Computed properties of Cd2SeSO6 (Pm)

This crystal was built from PbSO3 (P21/m) by replacing 50% of the S by Se in an ordered pattern, then replacing Pb by Cd.

Method
We optimised the atoms and lattice with plane-wave PBEsol in VASP, keeping the symmetry. We then ran the hybrid HSE06@PBE (GPAW) and r2SCAN (VASP) on the result.

Computing times, on virtual CPUs of a shared server
Method | k-points | One run
PBEsol (VASP) | 6×5×4 | not given
r2SCAN (VASP) | 6×5×4 | not given
HSE06@PBE (GPAW) | 3×3×2 | 1.9 min on 2 CPUs
One run is the wall time to compute the 10-atom cell from scratch, at fixed geometry with those k-points, plus any analysis of its bands, orbitals and charges, which differs between methods.

A machine-learned potential finds that this structure, once disturbed, distorts and gains at least 21 meV per atom. The HSE06@PBE k-mesh misses a band edge, which was reached by a step of 0.40 eV along the PBEsol bands. The formation energy's elemental references include the S8 molecule.

Properties
Band gap (eV): PBEsol gives 2.41, HSE06@PBE gives 3.77, r2SCAN gives 2.99
Formation energy (eV/atom): PBEsol gives −1.126
Volume per atom (Å³): PBEsol gives 13.10
Harmonic-mean electron mass (m_e): PBEsol gives 0.992
Harmonic-mean hole mass (m_e): PBEsol gives 1.25

In PBEsol the gap is indirect; the valence edge is mainly O p. The machine-learned potential SevenNet-l3i5 has no result, as it relaxes the crystal to another structure.

Structure
The crystal is monoclinic (Pm). Its primitive cell in POSCAR format:
Cd2SeSO6
1.0
1.4977 -3.8958 0
0 0 5.3488
-6.3519 0.1747 0
O Se S Cd
6 1 1 2
Direct
0.1457 0.0237 0.3229
0.8402 0.5084 0.6621
0.8402 0.9916 0.6621
0.1457 0.4763 0.3229
0.6404 0.25 0.0616
0.3964 0.75 0.9473
0.9547 0.75 0.8624
0.0353 0.25 0.1527
0.334 0.25 0.6793
0.6673 0.75 0.3268

Cd has 7 O at 2.24 to 2.62 Å; Se has 3 O at 1.71 to 1.75 Å; S has 3 O at 1.52 to 1.57 Å.